HfMo2Se6 (P-3m1)

HfMo2Se6 was derived from HfPt2Se6 (P-3m1; itself made from PtSe2 by substitution) by replacing Pt by Mo.

Method
rev-vdW-DF2: plane-wave DFT (VASP), gave the structure

Computing times, on virtual CPUs of a shared server
Method | k-points | One run
rev-vdW-DF2 (VASP) | 9×9×2 | 4.3 min on 2 CPUs
r2SCAN+rVV10 (VASP) | 9×9×2 | 17 min on 1 CPU
HSE06 (VASP) | 5×5×1 | 8.2 min on 4 CPUs
One run is the wall time to compute the 9-atom cell from scratch, at fixed geometry with those k-points, plus any analysis of its bands, orbitals and charges, which differs between methods.

The cell's proportions changed by 24% as it relaxed. A machine-learned potential finds that this structure, once disturbed, distorts and gains at least 116 meV per atom. The density of states is a broadened average over interpolated bands, and can be 20% or more from the value at the Fermi level itself.

Structure
The crystal is trigonal, P-3m1 (No. 164), with a = 3.471 Å, c = 18.453 Å. Its sites are Se 2d (1/3, 2/3, 0.2477), 2d (2/3, 1/3, 0.0922), 2d (2/3, 1/3, 0.4232); Hf 1a (0, 0, 0); Mo 2c (0, 0, 0.3355).

Properties
Property | rev-vdW-DF2
Formation energy (eV/atom) | −0.685
Volume per atom (Å³) | 21.40
Density of states at E_F (states/eV per atom) | 0.39

It has no band gap in rev-vdW-DF2, and the states at the Fermi level are mainly Mo d and Se p.